Relaxed structures: Al3P2As

A uniaxial stress strained Al3P2As along [0001]. Positive strain is tensile. Indices refer to the conventional cell of the ordered crystal (P3m1). On the cubic axes of the simpler crystal in which P and As aren't told apart, [0001] is of the type <111>. The atoms and the rest of the lattice relaxed, so that the only stress is the imposed one.

Al3P2As (P3m1), relaxed in MS2 (GPAW):
{"group": "P3m1", "cell": {"a": 3.92, "c": 9.605}, "sites": [["Al", "1a", 0, 0, 0.3398], ["Al", "1b", "1/3", "2/3", 0.9933], ["Al", "1c", "2/3", "1/3", 0.6668], ["As", "1a", 0, 0, 0.084], ["P", "1b", "1/3", "2/3", 0.7466], ["P", "1c", "2/3", "1/3", 0.4196]]}

Al3P2As (P3m1), -1.5% uniaxial strain along [0001], relaxed in PBEsol (VASP):
{"group": "P3m1", "cell": {"a": 3.931, "c": 9.451}, "sites": [["Al", "1a", 0, 0, 0.3411], ["Al", "1b", "1/3", "2/3", 0.9941], ["Al", "1c", "2/3", "1/3", 0.6677], ["As", "1a", 0, 0, 0.0834], ["P", "1b", "1/3", "2/3", 0.7453], ["P", "1c", "2/3", "1/3", 0.4185]]}

Al3P2As (P3m1), -1.5% uniaxial strain along [0001], relaxed in PBE (GPAW):
{"group": "P3m1", "cell": {"a": 3.961, "c": 9.529}, "sites": [["Al", "1a", 0, 0, 0.3411], ["Al", "1b", "1/3", "2/3", 0.9939], ["Al", "1c", "2/3", "1/3", 0.6676], ["As", "1a", 0, 0, 0.0833], ["P", "1b", "1/3", "2/3", 0.7454], ["P", "1c", "2/3", "1/3", 0.4187]]}

Al3P2As (P3m1), -1.5% uniaxial strain along [0001], relaxed in MS2 (GPAW):
{"group": "P3m1", "cell": {"a": 3.932, "c": 9.461}, "sites": [["Al", "1a", 0, 0, 0.3408], ["Al", "1b", "1/3", "2/3", 0.9941], ["Al", "1c", "2/3", "1/3", 0.6677], ["As", "1a", 0, 0, 0.0832], ["P", "1b", "1/3", "2/3", 0.7456], ["P", "1c", "2/3", "1/3", 0.4187]]}

Al3P2As (P3m1), -1.5% uniaxial strain along [0001], relaxed in LDA (CP2K):
{"group": "P3m1", "cell": {"a": 3.898, "c": 9.378}, "sites": [["Al", "1a", 0, 0, 0.3406], ["Al", "1b", "1/3", "2/3", 0.9945], ["Al", "1c", "2/3", "1/3", 0.6676], ["As", "1a", 0, 0, 0.0832], ["P", "1b", "1/3", "2/3", 0.7456], ["P", "1c", "2/3", "1/3", 0.4185]]}

Al3P2As (P3m1), -0.75% uniaxial strain along [0001], relaxed in PBEsol (VASP):
{"group": "P3m1", "cell": {"a": 3.924, "c": 9.523}, "sites": [["Al", "1a", 0, 0, 0.3405], ["Al", "1b", "1/3", "2/3", 0.9937], ["Al", "1c", "2/3", "1/3", 0.6671], ["As", "1a", 0, 0, 0.0838], ["P", "1b", "1/3", "2/3", 0.7458], ["P", "1c", "2/3", "1/3", 0.419]]}

Al3P2As (P3m1), -0.75% uniaxial strain along [0001], relaxed in PBE (GPAW):
{"group": "P3m1", "cell": {"a": 3.955, "c": 9.602}, "sites": [["Al", "1a", 0, 0, 0.3406], ["Al", "1b", "1/3", "2/3", 0.9935], ["Al", "1c", "2/3", "1/3", 0.6671], ["As", "1a", 0, 0, 0.0837], ["P", "1b", "1/3", "2/3", 0.7459], ["P", "1c", "2/3", "1/3", 0.4192]]}

Al3P2As (P3m1), -0.75% uniaxial strain along [0001], relaxed in MS2 (GPAW):
{"group": "P3m1", "cell": {"a": 3.926, "c": 9.533}, "sites": [["Al", "1a", 0, 0, 0.3403], ["Al", "1b", "1/3", "2/3", 0.9937], ["Al", "1c", "2/3", "1/3", 0.6672], ["As", "1a", 0, 0, 0.0836], ["P", "1b", "1/3", "2/3", 0.7461], ["P", "1c", "2/3", "1/3", 0.4192]]}

Al3P2As (P3m1), -0.75% uniaxial strain along [0001], relaxed in LDA (CP2K):
{"group": "P3m1", "cell": {"a": 3.892, "c": 9.45}, "sites": [["Al", "1a", 0, 0, 0.3401], ["Al", "1b", "1/3", "2/3", 0.994], ["Al", "1c", "2/3", "1/3", 0.6671], ["As", "1a", 0, 0, 0.0836], ["P", "1b", "1/3", "2/3", 0.7461], ["P", "1c", "2/3", "1/3", 0.419]]}

Al3P2As (P3m1), +0.75% uniaxial strain along [0001], relaxed in PBEsol (VASP):
{"group": "P3m1", "cell": {"a": 3.911, "c": 9.667}, "sites": [["Al", "1a", 0, 0, 0.3396], ["Al", "1b", "1/3", "2/3", 0.9928], ["Al", "1c", "2/3", "1/3", 0.6662], ["As", "1a", 0, 0, 0.0847], ["P", "1b", "1/3", "2/3", 0.7468], ["P", "1c", "2/3", "1/3", 0.42]]}

Al3P2As (P3m1), +0.75% uniaxial strain along [0001], relaxed in PBE (GPAW):
{"group": "P3m1", "cell": {"a": 3.943, "c": 9.747}, "sites": [["Al", "1a", 0, 0, 0.3397], ["Al", "1b", "1/3", "2/3", 0.9926], ["Al", "1c", "2/3", "1/3", 0.6662], ["As", "1a", 0, 0, 0.0845], ["P", "1b", "1/3", "2/3", 0.7468], ["P", "1c", "2/3", "1/3", 0.4201]]}

Al3P2As (P3m1), +0.75% uniaxial strain along [0001], relaxed in MS2 (GPAW):
{"group": "P3m1", "cell": {"a": 3.914, "c": 9.677}, "sites": [["Al", "1a", 0, 0, 0.3394], ["Al", "1b", "1/3", "2/3", 0.9928], ["Al", "1c", "2/3", "1/3", 0.6664], ["As", "1a", 0, 0, 0.0844], ["P", "1b", "1/3", "2/3", 0.747], ["P", "1c", "2/3", "1/3", 0.4201]]}

Al3P2As (P3m1), +0.75% uniaxial strain along [0001], relaxed in LDA (CP2K):
{"group": "P3m1", "cell": {"a": 3.88, "c": 9.592}, "sites": [["Al", "1a", 0, 0, 0.3392], ["Al", "1b", "1/3", "2/3", 0.9932], ["Al", "1c", "2/3", "1/3", 0.6662], ["As", "1a", 0, 0, 0.0844], ["P", "1b", "1/3", "2/3", 0.7471], ["P", "1c", "2/3", "1/3", 0.4199]]}

Al3P2As (P3m1), +1.5% uniaxial strain along [0001], relaxed in PBEsol (VASP):
{"group": "P3m1", "cell": {"a": 3.905, "c": 9.739}, "sites": [["Al", "1a", 0, 0, 0.3391], ["Al", "1b", "1/3", "2/3", 0.9924], ["Al", "1c", "2/3", "1/3", 0.6658], ["As", "1a", 0, 0, 0.0851], ["P", "1b", "1/3", "2/3", 0.7473], ["P", "1c", "2/3", "1/3", 0.4204]]}

Al3P2As (P3m1), +1.5% uniaxial strain along [0001], relaxed in PBE (GPAW):
{"group": "P3m1", "cell": {"a": 3.937, "c": 9.819}, "sites": [["Al", "1a", 0, 0, 0.3394], ["Al", "1b", "1/3", "2/3", 0.9923], ["Al", "1c", "2/3", "1/3", 0.6659], ["As", "1a", 0, 0, 0.0849], ["P", "1b", "1/3", "2/3", 0.7472], ["P", "1c", "2/3", "1/3", 0.4205]]}

Al3P2As (P3m1), +1.5% uniaxial strain along [0001], relaxed in MS2 (GPAW):
{"group": "P3m1", "cell": {"a": 3.908, "c": 9.749}, "sites": [["Al", "1a", 0, 0, 0.339], ["Al", "1b", "1/3", "2/3", 0.9925], ["Al", "1c", "2/3", "1/3", 0.666], ["As", "1a", 0, 0, 0.0847], ["P", "1b", "1/3", "2/3", 0.7474], ["P", "1c", "2/3", "1/3", 0.4205]]}

Al3P2As (P3m1), +1.5% uniaxial strain along [0001], relaxed in LDA (CP2K):
{"group": "P3m1", "cell": {"a": 3.874, "c": 9.664}, "sites": [["Al", "1a", 0, 0, 0.3388], ["Al", "1b", "1/3", "2/3", 0.9928], ["Al", "1c", "2/3", "1/3", 0.6658], ["As", "1a", 0, 0, 0.0848], ["P", "1b", "1/3", "2/3", 0.7475], ["P", "1c", "2/3", "1/3", 0.4203]]}

Al3P2As (P3m1), +1.5% uniaxial strain along [0001], other dimensions held, relaxed in PBEsol (VASP):
{"group": "P3m1", "cell": {"a": 3.917, "c": 9.739}, "sites": [["Al", "1a", 0, 0, 0.3393], ["Al", "1b", "1/3", "2/3", 0.9926], ["Al", "1c", "2/3", "1/3", 0.666], ["As", "1a", 0, 0, 0.0849], ["P", "1b", "1/3", "2/3", 0.7471], ["P", "1c", "2/3", "1/3", 0.4202]]}

Al3P2As (P3m1), +1.5% uniaxial strain along [0001], other dimensions held, relaxed in PBE (GPAW):
{"group": "P3m1", "cell": {"a": 3.949, "c": 9.819}, "sites": [["Al", "1a", 0, 0, 0.3395], ["Al", "1b", "1/3", "2/3", 0.9924], ["Al", "1c", "2/3", "1/3", 0.666], ["As", "1a", 0, 0, 0.0847], ["P", "1b", "1/3", "2/3", 0.7471], ["P", "1c", "2/3", "1/3", 0.4204]]}

Al3P2As (P3m1), +1.5% uniaxial strain along [0001], other dimensions held, relaxed in MS2 (GPAW):
{"group": "P3m1", "cell": {"a": 3.92, "c": 9.749}, "sites": [["Al", "1a", 0, 0, 0.3391], ["Al", "1b", "1/3", "2/3", 0.9926], ["Al", "1c", "2/3", "1/3", 0.6661], ["As", "1a", 0, 0, 0.0845], ["P", "1b", "1/3", "2/3", 0.7473], ["P", "1c", "2/3", "1/3", 0.4204]]}

Al3P2As (P3m1), +1.5% uniaxial strain along [0001], other dimensions held, relaxed in LDA (CP2K):
{"group": "P3m1", "cell": {"a": 3.886, "c": 9.664}, "sites": [["Al", "1a", 0, 0, 0.3389], ["Al", "1b", "1/3", "2/3", 0.993], ["Al", "1c", "2/3", "1/3", 0.666], ["As", "1a", 0, 0, 0.0846], ["P", "1b", "1/3", "2/3", 0.7474], ["P", "1c", "2/3", "1/3", 0.4202]]}
